Relaxed structures: Hf3Ir2CuAl3

Films of Hf3Ir2CuAl3 with (10-10) faces were cut to different thicknesses. Each has the bulk's composition, and bare surfaces. Indices refer to the conventional cell of the ordered crystal (P-62m). The in-plane lattice was held at the bulk's, and all atoms relaxed.

Hf3Ir2CuAl3 (P-62m), relaxed in PBEsol (VASP):
{"group": "P-62m", "cell": {"a": 7.153, "c": 3.343}, "sites": [["Al", "3g", 0, 0.7414, 0.5], ["Cu", "1a", 0, 0, 0], ["Hf", "3f", 0, 0.4003, 0], ["Ir", "2d", "1/3", "2/3", 0.5]]}

The (10-10) surface of Hf3Ir2CuAl3 (P-62m), 6.2 Å film, relaxed in r2SCAN (VASP):
9
Lattice="7.1615 0 0 0 3.3767 0 0 0 17.9593" pbc="T T F"
Hf 5.119 0 6.643
Ir 7.113 1.688 7.056
Al 2.62 1.688 7.201
Hf 0.732 0 8.98
Cu 3.557 0 8.98
Al 5.393 1.688 8.98
Al 2.62 1.688 10.758
Ir 7.113 1.688 10.903
Hf 5.119 0 11.316

The (10-10) surface of Hf3Ir2CuAl3 (P-62m), 6.2 Å film, relaxed in PBEsol (VASP):
9
Lattice="7.1529 0 0 0 3.3434 0 0 0 17.9593" pbc="T T F"
Hf 5.119 0 6.649
Ir 7.109 1.672 7.057
Al 2.607 1.672 7.18
Hf 0.733 0 8.98
Cu 3.546 0 8.98
Al 5.391 1.672 8.98
Al 2.607 1.672 10.78
Ir 7.109 1.672 10.902
Hf 5.119 0 11.311

The (10-10) surface of Hf3Ir2CuAl3 (P-62m), 12.4 Å film, relaxed in r2SCAN (VASP):
18
Lattice="7.1615 0 0 0 3.3767 0 0 0 24.1542" pbc="T T F"
Hf 5.134 0 6.648
Ir 7.115 1.688 7.035
Al 2.619 1.688 7.184
Hf 0.716 0 8.935
Cu 3.563 0 8.939
Al 5.404 1.688 9.006
Al 2.667 1.688 10.565
Ir 7.156 1.688 11.019
Hf 5.014 0 11.479
Hf 1.433 0 12.675
Ir 3.575 1.688 13.135
Al 6.247 1.688 13.589
Al 1.823 1.688 15.148
Hf 4.297 0 15.219
Cu 7.144 0 15.215
Al 6.2 1.688 16.97
Ir 3.535 1.688 17.119
Hf 1.553 0 17.506

The (10-10) surface of Hf3Ir2CuAl3 (P-62m), 12.4 Å film, relaxed in PBEsol (VASP):
18
Lattice="7.1529 0 0 0 3.3434 0 0 0 24.1542" pbc="T T F"
Hf 5.131 0 6.657
Ir 7.114 1.672 7.042
Al 2.606 1.672 7.165
Hf 0.724 0 8.941
Cu 3.555 0 8.936
Al 5.407 1.672 9.009
Al 2.656 1.672 10.578
Ir 7.147 1.672 11.022
Hf 5 0 11.47
Hf 1.424 0 12.684
Ir 3.571 1.672 13.132
Al 6.232 1.672 13.576
Al 1.83 1.672 15.145
Hf 4.3 0 15.214
Cu 7.131 0 15.218
Al 6.183 1.672 16.99
Ir 3.538 1.672 17.112
Hf 1.555 0 17.497

The (10-10) surface of Hf3Ir2CuAl3 (P-62m), 18.6 Å film, relaxed in r2SCAN (VASP):
27
Lattice="7.1615 0 0 0 3.3767 0 0 0 30.349" pbc="T T F"
Hf 5.136 0 6.648
Ir 7.117 1.688 7.04
Al 2.615 1.688 7.187
Hf 0.711 0 8.943
Cu 3.562 0 8.937
Al 5.404 1.688 9.006
Al 2.658 1.688 10.556
Ir 7.155 1.688 11.031
Hf 5.001 0 11.462
Hf 1.446 0 12.672
Ir 3.588 1.688 13.115
Al 6.256 1.688 13.573
Hf 4.288 0 15.175
Cu 7.16 0 15.175
Al 1.837 1.688 15.175
Al 6.256 1.688 16.776
Ir 3.588 1.688 17.234
Hf 1.446 0 17.677
Hf 5.001 0 18.887
Ir 7.155 1.688 19.318
Al 2.658 1.688 19.793
Al 5.404 1.688 21.343
Hf 0.711 0 21.406
Cu 3.562 0 21.412
Al 2.615 1.688 23.162
Ir 7.117 1.688 23.309
Hf 5.136 0 23.701

The (10-10) surface of Hf3Ir2CuAl3 (P-62m), 18.6 Å film, relaxed in PBEsol (VASP):
27
Lattice="7.1529 0 0 0 3.3434 0 0 0 30.349" pbc="T T F"
Hf 5.134 0 6.649
Ir 7.116 1.672 7.04
Al 2.605 1.672 7.165
Hf 0.72 0 8.943
Cu 3.555 0 8.933
Al 5.408 1.672 9.003
Al 2.648 1.672 10.567
Ir 7.146 1.672 11.03
Hf 4.988 0 11.448
Hf 1.436 0 12.68
Ir 3.583 1.672 13.115
Al 6.239 1.672 13.561
Hf 4.294 0 15.175
Cu 7.15 0 15.175
Al 1.846 1.672 15.175
Al 6.239 1.672 16.788
Ir 3.583 1.672 17.234
Hf 1.436 0 17.669
Hf 4.988 0 18.901
Ir 7.146 1.672 19.319
Al 2.648 1.672 19.782
Al 5.408 1.672 21.346
Hf 0.72 0 21.406
Cu 3.555 0 21.416
Al 2.605 1.672 23.184
Ir 7.116 1.672 23.309
Hf 5.134 0 23.7
